Relaxed structures: Ta2MoCo8Ni

One point defect at a time was put into Ta2MoCo8Ni: Ni-on-Co antisite (next to 7 Co, 1 Mo, 1 Ni and 3 Ta); Co vacancy (next to 6 Co, 2 Mo, 1 Ni and 3 Ta); Mo-on-Ta antisite (next to 10 Co, 3 Ni and 3 Ta). The perfect cell has 36 atoms. Its lattice was held, and the atoms relaxed.

Ta2MoCo8Ni (P3m1), spin-polarized, relaxed in PBEsol:
{"group": "P3m1", "cell": {"a": 4.63, "c": 7.531}, "sites": [["Co", "1a", 0, 0, 0.4993], ["Co", "1b", "1/3", "2/3", 0.4504], ["Co", "3d", 0.1706, 0.3412, 0.7452], ["Co", "3d", 0.3373, 0.1687, 0.253], ["Mo", "1c", "2/3", "1/3", 0.544], ["Ni", "1a", 0, 0, 0.9962], ["Ta", "1b", "1/3", "2/3", 0.0942], ["Ta", "1c", "2/3", "1/3", 0.9212]]}

A neutral Ni-on-Co antisite (next to 7 Co, 1 Mo, 1 Ni and 3 Ta) in Ta2MoCo8Ni (P3m1), 36-atom cell, spin-polarized, relaxed in PBEsol:
36
Lattice="0 0 7.5308 0 8.0201 0 -6.9456 -4.01 0" pbc="T T T"
Ni -4.628 0.001 0.03
Ni 0 0.004 0.03
Ni -2.317 4.011 0.03
Ta -2.318 -1.335 0.597
Ta -4.627 2.675 0.597
Ta 0 2.674 0.594
Co -4.633 -1.368 1.919
Co -5.815 0.682 1.918
Co -3.446 0.687 1.919
Co -1.185 0.683 1.922
Co -2.313 2.642 1.919
Co -5.76 4.693 1.922
Co -3.499 4.697 1.919
Co -1.13 4.692 1.918
Co 0 6.651 1.913
Mo -2.322 -1.336 3.434
Mo -4.623 2.674 3.434
Mo 0 2.7 3.429
Co -4.628 -0.001 3.77
Co -2.318 4.009 3.77
Co 0 7.99 3.763
Co -4.627 -2.669 4.139
Co -2.319 1.341 4.139
Co 0 5.344 4.136
Co -5.804 -0.668 5.626
Co -3.462 -0.681 5.623
Co -4.64 1.352 5.628
Ni 0 1.353 5.628
Co -5.773 3.328 5.629
Co -3.484 3.329 5.623
Co -1.142 3.342 5.626
Co -2.306 5.362 5.628
Co -1.173 7.338 5.629
Ta -2.328 1.332 6.817
Ta -4.618 5.343 6.817
Ta 0 5.348 6.826

A neutral Co vacancy (next to 6 Co, 2 Mo, 1 Ni and 3 Ta) in Ta2MoCo8Ni (P3m1), 36-atom cell, spin-polarized, relaxed in PBEsol:
35
Lattice="0 0 7.5308 0 8.0201 0 -6.9456 -4.01 0" pbc="T T T"
Ni -4.63 -0.132 0.07
Ni -6.915 4.024 0.051
Ni -2.345 4.024 0.051
Ta -4.63 2.639 0.588
Ta -0.047 2.698 0.58
Ta -2.268 6.708 0.58
Co -5.723 -3.107 1.905
Co -5.808 0.6 1.907
Co -3.453 0.6 1.907
Co -1.182 0.725 1.931
Co -6.821 2.673 1.94
Co -2.44 2.673 1.94
Co -1.133 4.735 1.931
Co -3.538 4.913 1.905
Mo -4.63 2.687 3.472
Mo -0.074 2.679 3.453
Mo -2.241 6.69 3.453
Co -4.63 -0.183 3.677
Co -6.894 -3.953 3.769
Co -2.366 4.067 3.769
Co -6.916 1.321 4.121
Co -2.345 1.321 4.121
Co -4.63 5.341 4.189
Co -4.63 1.283 5.548
Co -5.802 -0.703 5.608
Co -3.459 -0.703 5.608
Co -0.011 1.344 5.647
Co -5.771 3.31 5.636
Co -3.49 3.31 5.636
Co -1.163 3.324 5.629
Co -2.304 5.354 5.647
Co -1.153 7.334 5.629
Ta -6.937 1.328 6.812
Ta -2.324 1.328 6.812
Ta -4.63 5.325 6.819

A neutral Mo-on-Ta antisite (next to 10 Co, 3 Ni and 3 Ta) in Ta2MoCo8Ni (P3m1), 36-atom cell, spin-polarized, relaxed in PBEsol:
{"group": "P31m", "cell": {"a": 8.02, "c": 7.531}, "sites": [["Co", "1a", 0, 0, 0.4449], ["Co", "2b", "1/3", "2/3", 0.4501], ["Co", "3c", 0, 0.498, 0.2535], ["Co", "3c", 0, 0.6671, 0.4993], ["Co", "3c", 0, 0.8372, 0.7444], ["Co", "6d", 0.1637, 0.3316, 0.2519], ["Co", "6d", 0.1704, 0.6662, 0.7452], ["Mo", "1a", 0, 0, 0.0986], ["Mo", "3c", 0, 0.3351, 0.5447], ["Ni", "3c", 0, 0.6662, 0.9961], ["Ta", "2b", "1/3", "2/3", 0.0946], ["Ta", "3c", 0, 0.3285, 0.9233]]}
